Relaxed structures: TiRuSi

In TiRuSi, every Ti atom was replaced by Ge, Zr, Nb or Hf. Each began in the structure of TiRuSi, and the atoms and the lattice relaxed within its symmetry.

TiRuSi (Pnma), relaxed in BEEF-vdW (VASP):
{"group": "Pnma", "cell": {"a": 6.092, "b": 3.952, "c": 7.268}, "sites": [["Ru", "4c", 0.1646, 0.25, 0.4439], ["Si", "4c", 0.2253, 0.75, 0.624], ["Ti", "4c", 0.0189, 0.25, 0.8132]]}

GeRuSi (Pnma), relaxed in PBEsol (VASP):
{"group": "Pnma", "cell": {"a": 5.845, "b": 4.266, "c": 6.993}, "sites": [["Ge", "4c", 0.0868, 0.25, 0.8744], ["Ru", "4c", 0.1753, 0.25, 0.504], ["Si", "4c", 0.1747, 0.75, 0.678]]}

GeRuSi (Pnma), relaxed in BEEF-vdW (VASP):
{"group": "Pnma", "cell": {"a": 5.97, "b": 4.326, "c": 7.029}, "sites": [["Ge", "4c", 0.0841, 0.25, 0.8742], ["Ru", "4c", 0.1751, 0.25, 0.5024], ["Si", "4c", 0.1741, 0.75, 0.6756]]}

ZrRuSi (Pnma), relaxed in BEEF-vdW (VASP):
{"group": "Pnma", "cell": {"a": 6.509, "b": 4.082, "c": 7.354}, "sites": [["Ru", "4c", 0.1578, 0.25, 0.436], ["Si", "4c", 0.2152, 0.75, 0.6132], ["Zr", "4c", 0.0051, 0.25, 0.8086]]}

NbRuSi (Pnma), relaxed in PBEsol (VASP):
{"group": "Pnma", "cell": {"a": 6.297, "b": 3.827, "c": 7.236}, "sites": [["Nb", "4c", 0.0209, 0.25, 0.8181], ["Ru", "4c", 0.151, 0.25, 0.4377], ["Si", "4c", 0.2266, 0.75, 0.6223]]}

NbRuSi (Pnma), relaxed in BEEF-vdW (VASP):
{"group": "Pnma", "cell": {"a": 6.363, "b": 3.852, "c": 7.321}, "sites": [["Nb", "4c", 0.0213, 0.25, 0.8185], ["Ru", "4c", 0.1512, 0.25, 0.4372], ["Si", "4c", 0.2268, 0.75, 0.6224]]}

HfRuSi (Pnma), relaxed in PBEsol (VASP):
{"group": "Pnma", "cell": {"a": 6.359, "b": 4.038, "c": 7.238}, "sites": [["Hf", "4c", 0.006, 0.25, 0.8083], ["Ru", "4c", 0.1595, 0.25, 0.4395], ["Si", "4c", 0.2166, 0.75, 0.6159]]}

HfRuSi (Pnma), relaxed in BEEF-vdW (VASP):
{"group": "Pnma", "cell": {"a": 6.412, "b": 4.056, "c": 7.352}, "sites": [["Hf", "4c", 0.0091, 0.25, 0.8094], ["Ru", "4c", 0.1597, 0.25, 0.4389], ["Si", "4c", 0.2175, 0.75, 0.6165]]}

ZrRuSi (Pnma), held on the lattice of TiRuSi, relaxed in r2SCAN (VASP):
{"group": "Pnma", "cell": {"a": 6.125, "b": 3.977, "c": 7.12}, "sites": [["Ru", "4c", 0.1614, 0.25, 0.4377], ["Si", "4c", 0.2187, 0.75, 0.6137], ["Zr", "4c", 0.0082, 0.25, 0.8084]]}

ZrRuSi (Pnma), held on the lattice of TiRuSi, relaxed in PBEsol (VASP):
{"group": "Pnma", "cell": {"a": 6.029, "b": 3.929, "c": 7.179}, "sites": [["Ru", "4c", 0.1616, 0.25, 0.4386], ["Si", "4c", 0.2218, 0.75, 0.617], ["Zr", "4c", 0.0147, 0.25, 0.8112]]}

ZrRuSi (Pnma), held on the lattice of TiRuSi, relaxed in BEEF-vdW (VASP):
{"group": "Pnma", "cell": {"a": 6.093, "b": 3.952, "c": 7.268}, "sites": [["Ru", "4c", 0.1614, 0.25, 0.4381], ["Si", "4c", 0.222, 0.75, 0.6171], ["Zr", "4c", 0.0156, 0.25, 0.8115]]}
